Relaxed structures: ZnHgTe2

Films of ZnHgTe2 with (11-20) faces were cut to different thicknesses. Each has the bulk's composition, and bare surfaces. Indices refer to the conventional cell of the ordered crystal (R3m). On the cubic axes of the simpler crystal in which Zn and Hg aren't told apart, (11-20) is of the type {110}. The in-plane lattice was held at the bulk's, and all atoms relaxed.

The (11-20) surface of ZnHgTe2 (R3m), 4.5 Å film, relaxed in PBE:
8
Lattice="7.8718 0 0 -2.6116 7.4063 0 0 0 15.267" pbc="T T F"
Te 1.026 4.705 6.158
Te 6.474 1.112 6.388
Zn -1.092 3.591 7.253
Hg 1.491 7.255 7.282
Hg 2.797 3.552 7.985
Zn -2.398 7.294 8.014
Te 5.168 4.815 8.879
Te 2.332 1.002 9.109

The (11-20) surface of ZnHgTe2 (R3m), 6.8 Å film, relaxed in PBE:
12
Lattice="7.8718 0 0 -2.6116 7.4063 0 0 0 17.5341" pbc="T T F"
Te 1.174 4.551 6.227
Te 6.675 1.027 6.44
Hg 1.585 7.233 6.912
Zn -1.109 3.58 7.082
Zn 7.699 0.163 8.767
Te 2.388 0.979 8.767
Hg 2.309 3.86 8.767
Te 5.133 4.801 8.767
Zn -1.109 3.58 10.452
Hg 1.585 7.233 10.622
Te 6.675 1.027 11.094
Te 1.174 4.551 11.307

The (11-20) surface of ZnHgTe2 (R3m), 9.1 Å film, relaxed in PBE:
16
Lattice="7.8718 0 0 -2.6116 7.4063 0 0 0 19.8011" pbc="T T F"
Te 1.132 4.607 6.094
Te 6.644 1.011 6.464
Zn -1.034 3.552 7.147
Hg 1.56 7.211 7.068
Hg 2.558 3.733 8.369
Zn 7.765 0.101 8.685
Te 5.226 4.76 8.834
Te 2.43 0.947 8.948
Te 1.125 4.65 10.853
Te 6.531 1.057 10.967
Zn 6.459 3.804 11.117
Hg 3.864 0.03 11.432
Hg 2.866 3.508 12.733
Zn -2.34 7.256 12.654
Te 5.338 4.714 13.337
Te 2.438 0.903 13.707

The (11-20) surface of ZnHgTe2 (R3m), 11.3 Å film, relaxed in PBE:
20
Lattice="7.8718 0 0 -2.6116 7.4063 0 0 0 22.0682" pbc="T T F"
Te 1.177 4.529 6.149
Te 6.706 1 6.49
Hg 1.633 7.166 6.941
Zn -1.035 3.545 7.164
Hg 2.486 3.789 8.569
Te 2.44 0.939 8.748
Zn 7.771 0.093 8.759
Te 5.219 4.756 8.844
Hg 3.908 0.058 11.034
Te 6.604 1.034 11.034
Zn 6.479 3.77 11.034
Te 1.164 4.608 11.034
Te 5.219 4.756 13.224
Zn 7.771 0.093 13.309
Te 2.44 0.939 13.32
Hg 2.486 3.789 13.499
Zn -1.035 3.545 14.904
Hg 1.633 7.166 15.127
Te 6.706 1 15.578
Te 1.177 4.529 15.919
